Tetragonal MoFeAu2 from first principles

This crystal was derived from MoFePd2 (P4/mmm; itself made from NiMn by substitution) by replacing Pd by Au.

Method
The geometry is from PBE (VASP, 450 eV cutoff) under symmetry constraints. Single-point runs followed with r2SCAN (GPAW). Values from the machine-learned potential MACE-MPA-0 follow a separate relaxation.

Computing times, on virtual CPUs of a shared server
Method | k-points | One run
PBE (VASP) | 13×13×5 | not given
r2SCAN (GPAW) | 13×13×5 | 5.5 min on 6 CPUs
MACE-MPA-0 | n/a | under 1 s on 1 CPU
One run is the wall time to compute the 4-atom cell from scratch, at fixed geometry with those k-points, plus any analysis of its bands, orbitals and charges, which differs between methods.

A machine-learned potential finds that this structure, once disturbed, distorts and gains at least 22 meV per atom. The density of states is a broadened average over interpolated bands, and can be 20% or more from the value at the Fermi level itself. Bulk MoFeAu2 was computed with parallel spins. At its relaxed geometry under PBE, the lower of two antiparallel starts ends within 15 meV per magnetic atom, so the true order is left open.

Properties
Property | PBE | MACE-MPA-0 | r2SCAN
Formation energy (eV/atom) | 0.218 | 0.235 | n/a
Spin moment per atom (μB) | 0.76 | n/a | 0.81
Volume per atom (Å³) | 15.82 | 15.78 | n/a
Bulk modulus (GPa) | 179 | 195 | n/a
Density of states at E_F (states/eV per atom) | 0.90 | n/a | 0.68

It has no band gap in PBE, and the states at the Fermi level are mainly Fe d and Mo d.

Stability
At 0 K, PBE finds no imaginary vibration at the zone centre, though MACE-MPA-0 finds it unstable, with imaginary vibration in a supercell of 64 atoms (down to 77i cm⁻¹). In PBE it is unstable against its elements.

Structure
{"space_group": "P4/mmm (No. 123)", "abc_angstrom": [2.773, 2.773, 8.229], "angles": [90, 90, 90], "sites": [["Fe", "1b", 0, 0, 0.5], ["Mo", "1a", 0, 0, 0], ["Au", "2h", 0.5, 0.5, 0.2609]]}